Computed properties of Sn2Ge3Se2TeS2 (Cm)

This crystal was built from Sn2Ge3Se2Te3 (Cm; itself made from GeTe by substitution) by replacing 66.7% of the Te by S in an ordered pattern.

Method
PBEsol: plane-wave DFT (VASP), gave the structure
HSE06: hybrid DFT (VASP), at the PBEsol geometry
SevenNet-l3i5: machine-learned potential, relaxed for itself

Computing times, on virtual CPUs of a shared server
Method | k-points | One run
PBEsol (VASP) | 6×4×6 | 3.4 min on 6 CPUs
HSE06 (VASP) | 3×2×3 | 4.8 min on 16 CPUs
SevenNet-l3i5 | n/a | 1 s on 1 CPU
One run is the wall time to compute the 10-atom cell from scratch, at fixed geometry with those k-points, plus any analysis of its bands, orbitals and charges, which differs between methods.

The HSE06 k-mesh misses a band edge, which was reached by a step of 0.08 eV along the PBEsol bands. Spin-orbit coupling is left out of the properties listed below, though the crystal holds Te. The formation energy's elemental references include the S8 molecule. In PBEsol, the conduction edge lies off the points of symmetry and was only roughly located, which at times puts the electron mass 10% or more off.

Structure
data_Sn2Ge3Se2TeS2
_symmetry_space_group_name_H-M 'Cm'
_symmetry_Int_Tables_number 8
_cell_length_a 20.878
_cell_length_b 4.034
_cell_length_c 5.966
_cell_angle_alpha 90
_cell_angle_beta 103.94
_cell_angle_gamma 90
loop_
_atom_site_label
_atom_site_fract_x
_atom_site_fract_y
_atom_site_fract_z
Ge1 0.1932 0 0.1556
Ge2 0.385 0 0.3485
Ge3 0.5996 0 0.5752
Se1 0.6018 0 0.1216
Se2 0.7962 0 0.3035
Sn1 0.993 0 0.0117
Sn2 0.7915 0 0.803
S1 0.1991 0 0.7589
S2 0.3965 0 0.9597
Te1 0.0021 0 0.5252

Properties
Property | Method and value
Band gap (eV) | PBEsol gives 0.32, HSE06 gives 0.60
Formation energy (eV/atom) | PBEsol gives −0.273, SevenNet-l3i5 gives −0.275
Volume per atom (Å³) | PBEsol gives 24.38, SevenNet-l3i5 gives 26.53
Bulk modulus (GPa) | SevenNet-l3i5 gives 23
Harmonic-mean electron mass (m_e) | PBEsol gives 0.157

In PBEsol the gap is indirect; the valence edge is mainly Se p and Ge s.

Stability
At 0 K, SevenNet-l3i5 finds no imaginary vibration in a supercell of 80 atoms.